Relaxed structures: Pb2GeSn

In Pb2GeSn, every Pb atom was replaced by V, Hf or Ta. Each began in the structure of Pb2GeSn, and the atoms and the lattice relaxed within its symmetry.

Pb2GeSn (P3m1), unstable to distortion according to a learned potential, relaxed in PBE (VASP):
{"group": "P3m1", "cell": {"a": 4.12, "c": 9.464}, "sites": [["Ge", "1b", "1/3", "2/3", 0.0658], ["Pb", "1b", "1/3", "2/3", 0.3699], ["Pb", "1c", "2/3", "1/3", 0.6178], ["Sn", "1c", "2/3", "1/3", 0.9465]]}

Hf2GeSn (P3m1), held on the lattice of Pb2GeSn, relaxed in PBE (VASP):
{"group": "P3m1", "cell": {"a": 4.123, "c": 9.451}, "sites": [["Ge", "1b", "1/3", "2/3", 0.0866], ["Hf", "1b", "1/3", "2/3", 0.3791], ["Hf", "1c", "2/3", "1/3", 0.6032], ["Sn", "1c", "2/3", "1/3", 0.9311]]}
